Relaxed structures: Ti4Zr2C5

One point defect at a time was put into Ti4Zr2C5: Ti vacancy (site 1 of 2); Ti-on-Zr antisite; Ti interstitial. The perfect cell has 33 atoms. Its lattice was held, and the atoms relaxed.

Ti4Zr2C5 (R-3m), relaxed in r2SCAN:
{"group": "R-3m", "cell": {"a": 3.464, "c": 40.505}, "sites": [["C", "3b", 0, 0, 0.5], ["C", "6c", 0, 0, 0.2368], ["C", "6c", 0, 0, 0.3616], ["Ti", "6c", 0, 0, 0.3084], ["Ti", "6c", 0, 0, 0.4121], ["Zr", "6c", 0, 0, 0.1357]]}

Ti4Zr2C5 (R-3m), relaxed in PBEsol:
{"group": "R-3m", "cell": {"a": 3.443, "c": 40.067}, "sites": [["C", "3b", 0, 0, 0.5], ["C", "6c", 0, 0, 0.2364], ["C", "6c", 0, 0, 0.3613], ["Ti", "6c", 0, 0, 0.3081], ["Ti", "6c", 0, 0, 0.4122], ["Zr", "6c", 0, 0, 0.1356]]}

A neutral Ti vacancy (site 1 of 2) in Ti4Zr2C5 (R-3m), 33-atom cell, relaxed in r2SCAN:
32
Lattice="5.1955 2.9996 0 5.1955 -2.9996 0 -1.7318 -0.9999 -13.5015" pbc="T T T"
Zr 3.466 -1.991 -12.254
Zr 1.719 0.993 -12.253
Zr 5.204 0.998 -12.254
C -0.009 -0.005 -10.693
C 3.463 0.01 -10.709
C 6.936 -0.005 -10.709
Ti 1.744 -1.007 -9.942
Ti 5.195 -0.986 -9.942
Ti 3.452 1.993 -9.946
C 1.736 -1.002 -7.87
C 5.195 -0.995 -7.87
C 3.46 1.998 -7.865
Ti 0 0 -7.765
Ti 3.464 0.001 -7.706
Ti 6.928 0 -7.706
C 0.001 0 -5.756
Ti 5.196 -1.055 -5.638
Ti 1.685 -0.972 -5.638
C 3.464 0 -5.601
C 6.928 0 -5.601
Ti 3.513 2.028 -5.635
Ti 3.464 -0.001 -3.537
Ti 6.926 0.001 -3.537
C 1.883 -1.088 -2.796
C 5.195 -0.824 -2.796
C 3.311 1.911 -2.798
Zr 3.505 -2.024 -1.333
Zr 1.69 0.976 -1.334
Zr 5.195 1.048 -1.333
C 0 0 -0.076
C 3.463 -0.001 -0.036
C 6.927 0 -0.036

A neutral Ti vacancy (site 1 of 2) in Ti4Zr2C5 (R-3m), 33-atom cell, relaxed in PBEsol:
32
Lattice="5.1645 2.9817 0 5.1645 -2.9817 0 -1.7216 -0.9939 -13.3557" pbc="T T T"
Zr 3.446 -1.98 -12.119
Zr 1.709 0.986 -12.118
Zr 5.173 0.992 -12.119
C -0.009 -0.005 -10.592
C 3.442 0.01 -10.608
C 6.894 -0.005 -10.608
Ti 1.733 -1.002 -9.835
Ti 5.164 -0.98 -9.835
Ti 3.431 1.981 -9.837
C 1.725 -0.996 -7.767
C 5.165 -0.99 -7.767
C 3.44 1.986 -7.761
Ti 0 0 -7.692
Ti 3.443 0.001 -7.635
Ti 6.887 0 -7.635
C 0.001 0.001 -5.693
Ti 1.675 -0.966 -5.57
Ti 5.165 -1.049 -5.57
C 3.444 0 -5.552
C 6.887 0 -5.552
Ti 3.492 2.016 -5.567
Ti 3.443 -0.001 -3.499
Ti 6.885 0.001 -3.499
C 1.855 -1.072 -2.763
C 5.164 -0.839 -2.763
C 3.308 1.91 -2.765
Zr 3.485 -2.012 -1.318
Zr 1.679 0.97 -1.32
Zr 5.164 1.042 -1.318
C 0 0 -0.069
C 3.443 -0.001 -0.036
C 6.885 0 -0.036

A neutral Ti-on-Zr antisite in Ti4Zr2C5 (R-3m), 33-atom cell, relaxed in r2SCAN:
33
Lattice="5.1955 2.9996 0 5.1955 -2.9996 0 -1.7318 -0.9999 -13.5015" pbc="T T T"
C 5.244 -1.028 -13.443
C 1.732 -0.944 -13.443
C 3.415 1.972 -13.443
Ti 1.732 1 -12.336
Zr 3.463 -2 -12.229
Zr 5.195 1 -12.229
C -0.015 -0.009 -10.673
C 3.479 -0.009 -10.673
C 6.927 0.018 -10.673
Ti 1.732 -0.957 -9.975
Ti 5.232 -1.021 -9.975
Ti 3.427 1.978 -9.975
C 1.732 -0.993 -7.917
C 5.202 -1.003 -7.917
C 3.458 1.996 -7.917
Ti -0.006 -0.003 -7.784
Ti 3.47 -0.003 -7.784
Ti 6.928 0.007 -7.784
Ti 1.732 -0.998 -5.76
Ti 5.197 -1.001 -5.76
Ti 3.462 1.999 -5.76
C -0.002 -0.001 -5.608
C 3.465 -0.001 -5.608
C 6.927 0.002 -5.608
Ti -0.001 -0.001 -3.549
Ti 3.464 0 -3.549
Ti 6.928 0 -3.549
C 1.732 -0.999 -2.811
C 5.196 -1 -2.811
C 3.463 2 -2.809
Zr 3.464 -2.004 -1.225
Zr 1.736 1.002 -1.226
Zr 5.191 1.002 -1.225

A neutral Ti-on-Zr antisite in Ti4Zr2C5 (R-3m), 33-atom cell, relaxed in PBEsol:
33
Lattice="5.1645 2.9817 0 5.1645 -2.9817 0 -1.7216 -0.9939 -13.3557" pbc="T T T"
C 5.212 -1.021 -13.298
C 1.721 -0.939 -13.298
C 3.395 1.96 -13.298
Ti 1.721 0.994 -12.183
Zr 3.443 -1.988 -12.096
Zr 5.164 0.994 -12.095
C -0.009 -0.005 -10.582
C 3.452 -0.005 -10.583
C 6.886 0.01 -10.583
Ti 1.721 -0.957 -9.874
Ti 5.196 -1.012 -9.874
Ti 3.411 1.969 -9.874
C 1.722 -0.988 -7.821
C 5.17 -0.997 -7.821
C 3.438 1.985 -7.822
Ti -0.005 -0.003 -7.71
Ti 3.448 -0.003 -7.71
Ti 6.886 0.006 -7.71
Ti 1.721 -0.992 -5.686
Ti 5.166 -0.995 -5.686
Ti 3.442 1.987 -5.686
C -0.002 -0.001 -5.559
C 3.444 -0.001 -5.559
C 6.886 0.002 -5.559
Ti -0.001 -0.001 -3.506
Ti 3.443 0.001 -3.506
Ti 6.887 0 -3.506
C 1.722 -0.994 -2.761
C 5.165 -0.994 -2.761
C 3.443 1.988 -2.758
Zr 3.443 -1.992 -1.212
Zr 1.726 0.996 -1.212
Zr 5.161 0.996 -1.212

A neutral Ti interstitial in Ti4Zr2C5 (R-3m), 33-atom cell, relaxed in r2SCAN:
34
Lattice="5.1955 2.9996 0 5.1955 -2.9996 0 -1.7318 -0.9999 -13.5015" pbc="T T T"
C 1.732 -0.991 -13.467
C 5.187 -1.005 -13.466
C 3.471 1.995 -13.467
Zr 3.441 -2.013 -12.216
Zr 6.927 -1.974 -12.221
Zr 5.218 0.987 -12.221
C 0.001 -0.001 -10.653
C 3.464 0.001 -10.653
C 6.926 -0.001 -10.675
Ti 1.725 -0.994 -9.973
Ti 5.2 -0.997 -9.973
Ti 3.465 1.991 -9.973
C 1.69 -0.975 -7.955
C 5.239 -0.975 -7.955
C 3.464 1.952 -7.955
Ti 5.163 -2.98 -7.843
Ti 3.464 -0.038 -7.843
Ti 6.962 0.02 -7.839
Ti 1.61 -0.928 -5.878
Ti 5.318 -0.929 -5.878
Ti 3.465 1.858 -5.878
C 5.064 -2.924 -5.57
C 3.464 -0.152 -5.57
C 7.059 0.076 -5.571
Ti 3.463 -2 -4.391
Ti 0.241 -0.139 -3.513
Ti 6.686 -0.139 -3.513
Ti 3.464 0.278 -3.513
C 1.888 -1.091 -2.805
C 5.04 -1.09 -2.801
C 8.658 -0.819 -2.805
Zr 3.464 -2 -1.282
Zr 6.926 -1.999 -1.151
Zr 5.195 0.999 -1.151

A neutral Ti interstitial in Ti4Zr2C5 (R-3m), 33-atom cell, relaxed in PBEsol:
34
Lattice="5.1645 2.9817 0 5.1645 -2.9817 0 -1.7216 -0.9939 -13.3557" pbc="T T T"
C 1.721 -0.987 -13.323
C 5.157 -0.998 -13.323
C 3.449 1.984 -13.323
Zr 3.425 -1.998 -12.08
Zr 6.886 -1.968 -12.086
Zr 5.182 0.984 -12.086
C 0 0 -10.557
C 3.443 0 -10.557
C 6.885 -0.001 -10.573
Ti 1.714 -0.988 -9.871
Ti 5.17 -0.991 -9.872
Ti 3.444 1.978 -9.871
C 1.674 -0.966 -7.86
C 5.214 -0.965 -7.86
C 3.444 1.933 -7.86
Ti 5.126 -2.959 -7.763
Ti 3.444 -0.045 -7.763
Ti 6.926 0.023 -7.76
Ti 1.592 -0.918 -5.8
Ti 5.295 -0.919 -5.8
Ti 3.444 1.838 -5.8
C 5.024 -2.9 -5.515
C 3.443 -0.162 -5.515
C 7.027 0.081 -5.515
Ti 3.442 -1.988 -4.34
Ti 0.236 -0.137 -3.473
Ti 6.649 -0.137 -3.473
Ti 3.443 0.273 -3.473
C 1.881 -1.087 -2.769
C 5.005 -1.086 -2.765
C 8.607 -0.809 -2.769
Zr 3.443 -1.988 -1.257
Zr 6.885 -1.987 -1.145
Zr 5.165 0.993 -1.145
